In4Ga2PAs5 (Pm)

The starting structure is that of InAs (F-43m), with 1/3 of the In replaced by Ga and 1/6 of the As replaced by P in one ordered arrangement.

The geometry is from r2SCAN (our DFT code, 500 eV cutoff) under symmetry constraints. Values from PBEsol (our DFT code) follow a separate relaxation.

Computing times, on virtual CPUs of a shared AMD EPYC server
Method | k-points | One run
r2SCAN (our DFT code) | 4×6×3 | 2.1 min on 1 CPU
r2SCAN (VASP) | 4×6×3 | not given
PBEsol (our DFT code) | 4×6×3 | 76 s on 1 CPU
rSCAN (VASP) | 4×6×3 | not given
HSE06 (our DFT code) | 2×3×2 | 1.7 min on 1 CPU
One run is the wall time to compute the 12-atom cell from scratch, at fixed geometry with those k-points, plus any analysis of its bands, orbitals and charges, which differs between methods. Semilocal runs correct the energies, forces and stresses of HSE06 (our DFT code) for a coarse k-mesh, and a single run's time leaves them out.

The formation energy's elemental references include orthorhombic P. The hardness isn't simulated, but is estimated as 0.151 times the shear modulus, by Teter's empirical rule. In tests on known covalent crystals, that was typically within 20% of the measured hardness, and at times 50% off. It leaves out the hardening of real samples by alloying, dopants and other defects.

data_In4Ga2PAs5
_symmetry_space_group_name_H-M 'Pm'
_symmetry_Int_Tables_number 6
_cell_length_a 7.271
_cell_length_b 4.187
_cell_length_c 10.268
_cell_angle_alpha 90
_cell_angle_beta 90.19
_cell_angle_gamma 90
loop_
_atom_site_label
_atom_site_fract_x
_atom_site_fract_y
_atom_site_fract_z
P1 0.6667 0 0.6636
Ga1 0.8359 0.5 0.085
Ga2 0.1632 0.5 0.4165
As1 0.9872 0 0.0055
As2 0.3195 0 0.3438
As3 0.515 0.5 0.0043
As4 0.847 0.5 0.3257
As5 0.1655 0.5 0.6565
In1 0.332 0 0.0881
In2 0.6687 0 0.4158
In3 0.9939 0 0.7486
In4 0.5054 0.5 0.7465

Property | Method and value
Formation energy (eV/atom) | r2SCAN gives −0.396, PBEsol gives −0.224
Bulk modulus (GPa) | PBEsol gives 61
Vickers hardness estimate (GPa) | PBEsol gives 4.7
Shear modulus (GPa) | PBEsol gives 31

The tight-binding model GFN1-xTB has no result, as it failed a test of convergence.

At 0 K, PBEsol finds no imaginary vibration at the zone centre.